Relaxed structures: Ti2O3

A uniaxial stress strained Ti2O3 along [0001]. Positive strain is tensile. The atoms and the rest of the lattice relaxed, so that the only stress is the imposed one.

Ti2O3 (R-3c), +0.5% uniaxial strain along [0001], relaxed in PBEsol (VASP):
{"group": "R-3c", "cell": {"a": 5.036, "c": 13.958}, "sites": [["O", "18e", 0, 0.3117, 0.25], ["Ti", "12c", 0, 0, 0.1546]]}

Ti2O3 (R-3c), +1% uniaxial strain along [0001], relaxed in PBEsol (VASP):
{"group": "R-3c", "cell": {"a": 5.028, "c": 14.027}, "sites": [["O", "18e", 0, 0.3116, 0.75], ["Ti", "12c", 0, 0, 0.1548]]}

Ti2O3 (R-3c), +1.5% uniaxial strain along [0001], relaxed in PBEsol (VASP):
{"group": "R-3c", "cell": {"a": 5.02, "c": 14.097}, "sites": [["O", "18e", 0, 0.3116, 0.25], ["Ti", "12c", 0, 0, 0.1549]]}

Ti2O3 (R-3c), +1.5% uniaxial strain along [0001], other dimensions held, relaxed in PBEsol (VASP):
{"group": "R-3c", "cell": {"a": 5.044, "c": 14.097}, "sites": [["O", "18e", 0, 0.3112, 0.75], ["Ti", "12c", 0, 0, 0.1549]]}
